GaAl6N7 (R3m)

The starting structure is that of AlN (F-43m), with 1/7 of the Al replaced by Ga in one ordered arrangement.

How was it computed?
PBEsol: plane-wave DFT (VASP), gave the structure
MACE-MPA-0: machine-learned potential, relaxed for itself

Computing times, on virtual CPUs of a shared server
Method | k-points | One run
PBEsol (VASP) | 10×10×10 | 2.1 min on 6 CPUs
rSCAN (VASP) | 10×10×10 | 3.2 min on 16 CPUs
MACE-MPA-0 | n/a | under 1 s on 1 CPU
One run is the wall time to compute the 14-atom cell from scratch, at fixed geometry with those k-points, plus any analysis of its bands, orbitals and charges, which differs between methods.

Where are the atoms?
The crystal is trigonal (R3m). Its primitive cell in POSCAR format:
GaAl6N7
1.0
-3.1076 0 0
1.5538 -2.6913 0
1.5538 0.8971 17.7609
N Al Ga
7 6 1
Direct
0.6449 0.3225 0.9674
0.2122 0.6061 0.8184
0.7847 0.8924 0.6771
0.3566 0.1783 0.535
0.9286 0.4643 0.3929
0.5005 0.7503 0.2508
0.0724 0.0362 0.1087
0.0012 0.0006 0.0019
0.1414 0.5707 0.7122
0.7135 0.8568 0.5703
0.2855 0.1427 0.4282
0.8574 0.4287 0.2861
0.4293 0.7147 0.144
0.5716 0.2858 0.8574

Al has 4 N at 1.89 to 1.90 Å; Ga has 4 N at 1.92 to 1.95 Å.

What does the calculation predict?
Formation energy (eV/atom): PBEsol gives −1.370, MACE-MPA-0 gives −1.319
Bulk modulus (GPa): MACE-MPA-0 gives 197

What is known of its stability?
At 0 K, MACE-MPA-0 finds no imaginary vibration in a supercell of 56 atoms.